Monoclinic Pb2SnS2Te from first principles

Pb2SnS2Te was derived from Pb2SnS2Te (Immm; itself made from PbS by substitution) by rearranging the S and Te atoms into a pattern of space group C2/m.

We optimised the atoms and lattice with plane-wave PBEsol in VASP, keeping the symmetry. We then ran the hybrid HSE06 (VASP) on the result. For comparison we relaxed it with the machine-learned potential MACE-MPA-0.

Computing times, on virtual CPUs of a shared server
Method | k-points | One run
PBEsol (VASP) | 5×5×4 | 3.8 min on 4 CPUs
r2SCAN+rVV10 (VASP) | 5×5×4 | 12 min on 2 CPUs
HSE06 (VASP) | 3×3×2 | 19 min on 2 CPUs
MACE-MPA-0 | n/a | under 1 s on 1 CPU
One run is the wall time to compute the 12-atom cell from scratch, at fixed geometry with those k-points, plus any analysis of its bands, orbitals and charges, which differs between methods.

A machine-learned potential finds that this structure, once disturbed, distorts and gains at least 12 meV per atom. The HSE06 k-mesh misses a band edge, which was reached by a step of 0.52 eV along the PBEsol bands. Spin-orbit coupling is left out of the properties listed below, though the crystal holds Pb and Te. The formation energy's elemental references include the S8 molecule.

Property | Method and value
Band gap (eV) | PBEsol gives 0.05, HSE06 gives 0.50
Formation energy (eV/atom) | PBEsol gives −0.427, MACE-MPA-0 gives −0.431
Volume per atom (Å³) | PBEsol gives 27.56, MACE-MPA-0 gives 29.35
Bulk modulus (GPa) | MACE-MPA-0 gives 40
Shear modulus (GPa) | MACE-MPA-0 gives 19

The PBEsol gap is so narrow that the bands may be crossed or inverted.

The polar vibrations of monochalcogenides of Ge, Sn or Pb are sensitive to the pseudopotential, the basis and, with a narrow gap or none, the k-mesh. Under one functional, two programs can differ on them by tens of cm⁻¹, and even on whether the cell is stable, so a difference between methods needn't come from the functional. At 0 K, local-orbital LDA in the program CP2K finds it unstable, with imaginary vibration at the zone centre (down to 98i cm⁻¹).

The crystal is monoclinic, C2/m (No. 12), with a = 7.393 Å, b = 12.881 Å, c = 7.392 Å, β = 110.0°. Its sites are S 4h (0, 0.1720, 1/2), 2d (0, 1/2, 1/2), 2a (0, 0, 0); Te 4g (0, 0.3394, 0); Sn 4i (0.224, 0, 0.742); Pb 8j (0.249, 0.1597, 0.271).